Relaxed structures: Fe3Co3Pt2Ni2

Films of Fe3Co3Pt2Ni2 with (110) faces were cut to different thicknesses. Each has the bulk's composition, and bare surfaces. The in-plane lattice was held at the bulk's, and all atoms relaxed.

The (110) surface of Fe3Co3Pt2Ni2 (P4mm), 3.9 Å film, spin-polarized, relaxed in PBEsol:
20
Lattice="15.2294 0 0 0 3.9254 0 0 0 14.9628" pbc="T T F"
Fe 6.365 1.963 6.377
Fe 9.124 1.963 6.45
Fe 11.891 1.963 6.4
Ni 5.063 0 6.633
Co 7.725 0 6.621
Co 10.52 0 6.622
Pt 3.316 1.963 6.555
Pt 14.979 1.963 6.557
Ni 1.547 0 6.656
Co 13.232 0 6.667
Ni 1.547 1.963 8.306
Ni 5.063 1.963 8.33
Co 7.725 1.963 8.342
Co 10.52 1.963 8.341
Co 13.232 1.963 8.296
Pt 3.316 0 8.408
Pt 14.979 0 8.406
Fe 9.124 0 8.513
Fe 6.365 0 8.586
Fe 11.891 0 8.563

The (110) surface of Fe3Co3Pt2Ni2 (P4mm), 3.9 Å film, spin-polarized, relaxed in r2SCAN:
20
Lattice="15.0868 0 0 0 4.0031 0 0 0 14.9628" pbc="T T F"
Fe 6.26 2.002 6.355
Fe 11.856 2.002 6.443
Pt 3.201 2.002 6.531
Fe 9.041 2.002 6.464
Pt 14.826 2.002 6.471
Ni 1.505 0 6.612
Co 7.617 0 6.609
Co 10.463 0 6.599
Co 13.266 0 6.576
Ni 4.942 0 6.652
Ni 4.942 2.002 8.311
Pt 3.201 0 8.432
Ni 1.505 2.002 8.351
Co 7.617 2.002 8.354
Co 10.463 2.002 8.364
Co 13.266 2.002 8.387
Fe 9.041 0 8.498
Fe 11.856 0 8.52
Pt 14.826 0 8.492
Fe 6.26 0 8.608

The (110) surface of Fe3Co3Pt2Ni2 (P4mm), 5.9 Å film, spin-polarized, relaxed in PBEsol:
30
Lattice="15.2294 0 0 0 3.9254 0 0 0 16.9256" pbc="T T F"
Fe 6.329 1.963 6.402
Fe 9.123 1.963 6.448
Fe 11.928 1.963 6.441
Ni 1.548 0 6.639
Ni 4.999 0 6.565
Co 7.724 0 6.568
Co 10.527 0 6.566
Co 13.315 0 6.599
Pt 3.28 1.963 6.6
Pt 14.993 1.963 6.592
Pt 3.285 0 8.463
Fe 6.352 0 8.463
Fe 9.124 0 8.463
Fe 11.902 0 8.463
Pt 15.016 0 8.463
Ni 1.533 1.963 8.463
Ni 5.081 1.963 8.463
Co 7.724 1.963 8.463
Co 10.509 1.963 8.463
Co 13.228 1.963 8.463
Ni 1.548 0 10.286
Co 13.315 0 10.327
Pt 3.28 1.963 10.326
Pt 14.993 1.963 10.334
Ni 4.999 0 10.36
Co 7.724 0 10.357
Co 10.527 0 10.359
Fe 6.329 1.963 10.524
Fe 9.123 1.963 10.478
Fe 11.928 1.963 10.485

The (110) surface of Fe3Co3Pt2Ni2 (P4mm), 5.9 Å film, spin-polarized, relaxed in r2SCAN:
30
Lattice="15.0868 0 0 0 4.0031 0 0 0 16.9256" pbc="T T F"
Fe 6.181 2.002 6.398
Ni 1.574 0 6.466
Ni 4.881 0 6.508
Co 7.599 0 6.531
Co 10.442 0 6.523
Co 13.309 0 6.538
Pt 3.242 2.002 6.548
Fe 8.994 2.002 6.457
Fe 11.872 2.002 6.458
Pt 14.91 2.002 6.557
Pt 3.168 0 8.463
Fe 6.209 0 8.463
Fe 9.026 0 8.463
Fe 11.833 0 8.463
Pt 14.955 0 8.463
Ni 1.551 2.002 8.463
Ni 4.965 2.002 8.463
Co 7.606 2.002 8.463
Co 10.423 2.002 8.463
Co 13.187 2.002 8.463
Ni 4.881 0 10.418
Co 7.599 0 10.395
Co 10.442 0 10.402
Co 13.309 0 10.388
Pt 3.242 2.002 10.377
Pt 14.91 2.002 10.368
Ni 1.574 0 10.46
Fe 6.181 2.002 10.527
Fe 8.994 2.002 10.469
Fe 11.872 2.002 10.467

The (110) surface of Fe3Co3Pt2Ni2 (P4mm), 7.9 Å film, spin-polarized, relaxed in PBEsol:
40
Lattice="15.2294 0 0 0 3.9254 0 0 0 18.8883" pbc="T T F"
Fe 6.359 1.963 6.336
Fe 9.119 1.963 6.418
Fe 11.907 1.963 6.409
Ni 4.987 0 6.549
Co 7.716 0 6.576
Co 10.517 0 6.578
Co 13.312 0 6.627
Pt 3.225 1.963 6.595
Pt 15.06 1.963 6.635
Ni 1.554 0 6.718
Ni 5.07 1.963 8.325
Fe 9.115 0 8.449
Co 7.713 1.963 8.418
Co 10.5 1.963 8.426
Co 13.234 1.963 8.375
Pt 3.347 0 8.501
Fe 6.314 0 8.467
Fe 11.916 0 8.47
Pt 14.993 0 8.513
Ni 1.567 1.963 8.522
Ni 1.567 0 10.367
Pt 3.347 1.963 10.388
Fe 6.314 1.963 10.422
Fe 9.115 1.963 10.439
Fe 11.916 1.963 10.418
Pt 14.993 1.963 10.375
Co 7.713 0 10.47
Co 10.5 0 10.463
Co 13.234 0 10.513
Ni 5.07 0 10.563
Ni 1.554 1.963 12.17
Pt 3.225 0 12.293
Pt 15.06 0 12.253
Ni 4.987 1.963 12.339
Co 7.716 1.963 12.312
Co 10.517 1.963 12.31
Co 13.312 1.963 12.262
Fe 9.119 0 12.47
Fe 11.907 0 12.479
Fe 6.359 0 12.553

The (110) surface of Fe3Co3Pt2Ni2 (P4mm), 7.9 Å film, spin-polarized, relaxed in r2SCAN:
40
Lattice="15.0868 0 0 0 4.0031 0 0 0 18.8883" pbc="T T F"
Fe 6.246 2.002 6.29
Fe 9.016 2.002 6.413
Fe 11.828 2.002 6.416
Ni 4.877 0 6.524
Co 7.613 0 6.525
Co 10.427 0 6.518
Co 13.274 0 6.512
Pt 3.184 2.002 6.524
Ni 1.549 0 6.571
Pt 14.933 2.002 6.568
Ni 4.972 2.002 8.289
Fe 9.022 0 8.432
Fe 11.85 0 8.442
Co 7.613 2.002 8.419
Co 10.421 2.002 8.427
Co 13.19 2.002 8.395
Pt 3.273 0 8.494
Fe 6.205 0 8.461
Pt 14.909 0 8.459
Ni 1.554 2.002 8.487
Ni 1.554 0 10.401
Pt 3.273 2.002 10.395
Fe 6.205 2.002 10.427
Fe 11.85 2.002 10.446
Pt 14.909 2.002 10.429
Co 7.613 0 10.469
Co 10.421 0 10.461
Co 13.19 0 10.493
Fe 9.022 2.002 10.456
Ni 4.972 0 10.6
Pt 14.933 0 12.321
Ni 1.549 2.002 12.317
Pt 3.184 0 12.365
Ni 4.877 2.002 12.364
Co 7.613 2.002 12.364
Co 10.427 2.002 12.371
Co 13.274 2.002 12.376
Fe 9.016 0 12.475
Fe 11.828 0 12.473
Fe 6.246 0 12.598
